Relaxed structures: KAuF4

One point defect at a time was put into KAuF4: F vacancy; Au-on-K antisite; F interstitial. The perfect cell has 24 atoms. Its lattice was held, and the atoms relaxed.

A neutral F vacancy in KAuF4 (I4/mcm), 24-atom cell, spin-polarized, relaxed in PBE (Quantum ESPRESSO):
23
Lattice="3.1089 3.1089 -5.7516 3.1089 3.1089 5.7516 6.2178 -6.2178 0" pbc="T T T"
F 7.299 -2.028 -4.412
F 5.233 2.124 -4.327
K 9.298 -3.061 -2.883
K 6.266 -0.029 -2.883
F 7.184 -4.115 -1.448
F 5.212 -2.143 -1.448
F 4.072 0.963 -1.363
F 8.289 -1.037 -1.3
F 7.164 2.092 -1.322
F 5.201 4.055 -1.322
Au 6.237 -3.09 -0.072
Au 9.4 0.074 -0.063
Au 3.099 -0.01 0.03
Au 6.167 3.058 0.06
F 7.281 -4.017 1.306
F 5.31 -2.045 1.306
F 4.094 0.985 1.391
F 7.148 2.058 1.433
F 5.167 4.039 1.433
K 6.113 0.015 2.969
K 3.124 3.004 2.969
F 7.326 -2.001 4.139
F 5.204 2.095 4.432

A neutral Au-on-K antisite in KAuF4 (I4/mcm), 24-atom cell, relaxed in PBE (Quantum ESPRESSO):
{"group": "C222", "cell": {"a": 8.793, "b": 11.503, "c": 8.793}, "sites": [["Au", "2b", 0, 0.5, 0], ["Au", "4k", 0.25, 0.25, 0.2478], ["Au", "4k", 0.25, 0.25, 0.7625], ["F", "8l", 0.0848, 0.1351, 0.7584], ["F", "8l", 0.0973, 0.3758, 0.7651], ["F", "8l", 0.2373, 0.3709, 0.0894], ["F", "8l", 0.2435, 0.3697, 0.4072], ["K", "2a", 0, 0, 0], ["K", "2c", 0, 0.5, 0.5], ["K", "2d", 0, 0, 0.5]]}
